Computed properties of AuLi2AsO4 (P-42m)

AuLi2AsO4 was derived from AuCu2AsS4 (P-42m; itself made from Cu3AsS4 by substitution) by replacing Cu by Li, then replacing S by O.

The geometry is from PBEsol (VASP, 520 eV cutoff) under symmetry constraints. Single-point runs followed with the hybrid HSE06 (VASP) and r2SCAN (VASP). Values from the machine-learned potential SevenNet-l3i5 follow a separate relaxation.

Computing times, on virtual CPUs of a shared server
Method | k-points | One run
PBEsol (VASP) | 5×5×5 | 34 s on 1 CPU
r2SCAN (VASP) | 5×5×5 | 1.7 min on 1 CPU
HSE06 (VASP) | 3×3×3 | 3.8 min on 1 CPU
SevenNet-l3i5 | n/a | under 1 s on 1 CPU
One run is the wall time to compute the 8-atom cell from scratch, at fixed geometry with those k-points, plus any analysis of its bands, orbitals and charges, which differs between methods.

A machine-learned potential finds that this structure, once disturbed, distorts and gains at least 51 meV per atom. The HSE06 k-mesh misses a band edge, which was reached by a step of 0.10 eV along the PBEsol bands.

data_AuLi2AsO4
_symmetry_space_group_name_H-M 'P-42m'
_symmetry_Int_Tables_number 111
_cell_length_a 4.804
_cell_length_b 4.804
_cell_length_c 4.237
_cell_angle_alpha 90
_cell_angle_beta 90
_cell_angle_gamma 90
loop_
_atom_site_label
_atom_site_fract_x
_atom_site_fract_y
_atom_site_fract_z
O1 0.2025 0.2025 0.2453
Li1 0 0.5 0.5
As1 0 0 0
Au1 0.5 0.5 0

Li has 4 O at 2.04 Å; As has 4 O at 1.72 Å; Au has 4 O at 2.27 Å.

Property | Method and value
Band gap (eV) | PBEsol gives 0.22, HSE06 gives 1.71, r2SCAN gives 0.60
Formation energy (eV/atom) | PBEsol gives −1.310, SevenNet-l3i5 gives −1.289
Volume per atom (Å³) | PBEsol gives 12.22, SevenNet-l3i5 gives 13.13
Harmonic-mean electron mass (m_e) | r2SCAN gives 0.378
Highest TO phonon at Γ (cm⁻¹) | PBEsol gives 744, SevenNet-l3i5 gives 701

At 0 K, PBEsol finds it unstable, with imaginary vibration at the zone centre (down to 110i cm⁻¹).